Zn6SeTe5 (Cmmm)

This crystal was modelled from Cd6SeTe5 (Cmmm; itself made from CdTe by substitution) by replacing Cd by Zn.

How was it computed?
Structure relaxed by r2SCAN in the program VASP. Relaxed separately: PBEsol (VASP) and the machine-learned potential PET-MAD-S 1.6.

Computing times, on virtual CPUs of a shared Intel Xeon server
Method | k-points | One run
r2SCAN (VASP) | 6×6×6 | not given
r2SCAN (GPAW) | 6×6×6 | 15 min on 8 CPUs
PBEsol (VASP) | 6×6×6 | not given
HSE06 (VASP) | 3×3×3 | not given
PET-MAD-S 1.6 | n/a | under 1 s on 1 CPU
One run is the wall time to compute the 12-atom cell from scratch, at fixed geometry with those k-points, plus any analysis of its bands, orbitals and charges, which differs between methods.

A machine-learned potential finds that this structure, once disturbed, distorts and gains at least 127 meV per atom. The density of states is a broadened average over interpolated bands, and can be 20% or more from the value at the Fermi level itself.

Where are the atoms?
The crystal is orthorhombic (Cmmm). Its primitive cell in JSON:
{"lattice_angstrom": [[2.8061, -8.798, 0.0], [2.8061, 8.798, 0.0], [0.0, 0.0, 5.6033]], "species": ["Se", "Zn", "Zn", "Zn", "Zn", "Zn", "Zn", "Te", "Te", "Te", "Te", "Te"], "fractional": [[0.5, 0.5, 0.0], [0.0, 0.0, 0.0], [0.5, 0.5, 0.5], [0.3558, 0.6442, 0.0], [0.8314, 0.1686, 0.5], [0.6442, 0.3558, 0.0], [0.1686, 0.8314, 0.5], [0.3365, 0.6635, 0.5], [0.8382, 0.1618, 0.0], [0.6635, 0.3365, 0.5], [0.1618, 0.8382, 0.0], [0.0, 0.0, 0.5]]}

What does the calculation predict?
Property | r2SCAN | PBEsol | PET-MAD-S 1.6
Formation energy (eV/atom) | −0.264 | −0.187 | −0.295
Volume per atom (Å³) | 23.06 | 22.02 | 22.84
Bulk modulus (GPa) | n/a | n/a | 53
Density of states within 0.4 eV of E_F (states/eV per atom) | 0.40 | 0.45 | n/a

It has no band gap in r2SCAN, and the states at the Fermi level are mainly Te p.

What is known of its stability?
At 0 K, PET-MAD-S 1.6 finds it unstable, with imaginary vibration at the zone centre (down to 90i cm⁻¹).